Monoclinic BaSrHfTiO6 from first principles

BaSrHfTiO6 was derived from Sr2HfTiO6 (Cm; itself made from BaTiO3 by substitution) by making a 1 + 1 superlattice of Sr and Ba (100) planes.

The geometry is from PBE (VASP, 520 eV cutoff) under symmetry constraints. Single-point runs followed with the hybrid HSE06 (VASP) and r2SCAN (GPAW). Values from the machine-learned potential SevenNet-0 follow a separate relaxation.

Computing times, on virtual CPUs of a shared server
Method | k-points | One run
PBE (VASP) | 6×6×3 | not given
r2SCAN (GPAW) | 6×6×3 | 17 min on 8 CPUs
HSE06 (VASP) | 4×4×2 | not given
SevenNet-0 | n/a | under 1 s on 1 CPU
One run is the wall time to compute the 10-atom cell from scratch, at fixed geometry with those k-points, plus any analysis of its bands, orbitals and charges, which differs between methods.

The crystal is monoclinic (Cm). Its primitive cell in extended XYZ format, in Å:
10
Lattice="4.1382 0.0041 0.0051 -0.0345 4.138 -0.0051 0.01 -0.0099 8.0752" pbc="T T T"
O 2.022 0.039 2.063
O 4.084 2.12 2.063
O 1.951 2.171 4.093
O 2.032 0.107 5.974
O 4.016 2.109 5.974
O 1.999 2.124 7.978
Ti 2.169 1.955 5.99
Ba -0.015 4.119 7.984
Sr 0.046 4.058 4.078
Hf 2.033 2.09 2.021

Hf has 6 O at 2.05 to 2.12 Å; Ti has 6 O at 1.85 to 2.30 Å.

At 0 K, SevenNet-0 finds it unstable, with imaginary vibration in a supercell of 40 atoms (down to 79i cm⁻¹). Local-orbital LDA+U in the program SIESTA relaxes the crystal into a higher symmetry, or very nearly so.

Property | Method and value
Band gap (eV) | PBE gives 2.80, HSE06 gives 4.28, r2SCAN gives 3.21
Formation energy (eV/atom) | PBE gives −3.249, SevenNet-0 gives −3.280
Volume per atom (Å³) | PBE gives 13.83, SevenNet-0 gives 13.86
Bulk modulus (GPa) | SevenNet-0 gives 127
Harmonic-mean hole mass (m_e) | PBE gives 1.39

In PBE the gap is indirect; the valence edge is mainly O p; the conduction edge is mainly Ti d.